Relaxed structures: Y2ScAlN4

Films of Y2ScAlN4 with (11-20) faces were cut to different thicknesses. Each has the bulk's composition, and bare surfaces. The in-plane lattice was held at the bulk's, and all atoms relaxed.

Y2ScAlN4 (R3m), relaxed in PBE (VASP):
{"group": "R3m", "cell": {"a": 3.281, "c": 31.814}, "sites": [["Al", "3a", 0, 0, 0.2522], ["N", "3a", 0, 0, 0.1266], ["N", "3a", 0, 0, 0.3687], ["N", "3a", 0, 0, 0.6212], ["N", "3a", 0, 0, 0.8841], ["Sc", "3a", 0, 0, 0.9943], ["Y", "3a", 0, 0, 0.5055], ["Y", "3a", 0, 0, 0.7473]]}

The (11-20) surface of Y2ScAlN4 (R3m), 4.9 Å film, relaxed in PBE (VASP):
24
Lattice="10.7724 -0.0001 0 -0.9992 5.5942 0 0 0 16.2808" pbc="T T F"
Y 4.485 5.226 6.407
Y 2.325 1.294 6.466
N 3.489 3.331 6.542
N 0.293 4.693 6.53
N 6.829 2.713 6.577
Sc 9.963 2.849 6.587
N 9.107 0.661 6.71
Al 7.424 4.459 6.857
Sc 10.687 -0.001 8.14
N 3.943 0.555 8.14
Al 7.903 1.551 8.14
N 0.868 1.951 8.14
Y 5.115 2.619 8.14
N 8.83 3.592 8.14
Y 1.848 4.067 8.14
N 5.916 5.14 8.14
Al 7.424 4.459 9.424
N 9.107 0.661 9.571
N 6.829 2.713 9.704
Sc 9.963 2.849 9.694
N 3.489 3.331 9.739
Y 2.325 1.294 9.814
N 0.293 4.693 9.75
Y 4.485 5.226 9.873

The (11-20) surface of Y2ScAlN4 (R3m), 6.6 Å film, relaxed in PBE (VASP):
32
Lattice="10.7724 -0.0001 0 -0.9992 5.5942 0 0 0 17.9212" pbc="T T F"
Y 4.47 5.49 6.326
Y 2.347 1.386 6.386
N 3.455 3.512 6.521
N 6.719 2.451 6.645
N 0.301 4.785 6.634
N 9.151 0.396 6.67
Sc 10.141 2.918 6.675
Al 7.403 4.217 7.115
Al 7.866 1.334 7.62
N 3.939 0.709 7.813
N 0.879 2.043 7.901
N 5.875 5.095 7.943
Sc 10.649 0.013 8.029
Y 5.017 2.789 8.027
Y 1.908 4.187 8.032
N 8.838 3.425 8.137
N 9.338 0.628 9.785
Y 2.408 1.39 9.89
Sc 10.149 2.811 9.892
Y 4.518 5.586 9.894
N 6.374 2.298 9.978
N 0.379 4.84 10.021
N 3.439 3.506 10.108
Al 7.366 4.131 10.301
Al 7.903 1.42 10.807
Sc 10.641 0.121 11.246
N 0.801 1.988 11.287
N 8.652 3.193 11.252
N 6.22 5.248 11.276
N 3.955 0.715 11.4
Y 1.847 4.183 11.536
Y 4.969 2.693 11.595

The (11-20) surface of Y2ScAlN4 (R3m), 8.2 Å film, relaxed in PBE (VASP):
40
Lattice="10.7724 -0.0001 0 -0.9992 5.5942 0 0 0 19.5616" pbc="T T F"
Y 4.538 5.452 6.321
Y 2.316 1.419 6.353
N 3.483 3.483 6.405
N 0.148 4.656 6.56
N 6.93 2.556 6.712
Sc 9.882 2.781 6.715
N 9.102 0.565 6.826
Al 7.421 4.352 7.064
N 3.935 0.692 7.784
N 0.855 2.013 8.009
Y 5.054 2.765 7.977
Y 1.867 4.172 7.963
N 5.889 5.048 8.045
Sc 9.702 5.586 8.088
Al 7.857 1.361 8.184
N 8.791 3.564 8.342
N 9.1 0.621 9.781
Y 2.383 1.392 9.781
N 6.631 2.162 9.781
Sc 10.187 2.816 9.781
N 3.494 3.464 9.781
Al 7.583 4.089 9.781
N 0.458 4.848 9.781
Y 4.519 5.547 9.781
N 8.791 3.564 11.22
Al 7.857 1.361 11.377
N 5.889 5.048 11.517
Sc 9.702 5.586 11.473
N 0.855 2.013 11.553
Y 5.054 2.765 11.584
Y 1.867 4.172 11.599
N 3.935 0.692 11.778
Al 7.421 4.352 12.498
N 9.102 0.565 12.736
N 6.93 2.556 12.849
Sc 9.882 2.781 12.847
N 0.148 4.656 13.002
Y 2.316 1.419 13.208
N 3.483 3.483 13.157
Y 4.538 5.452 13.24
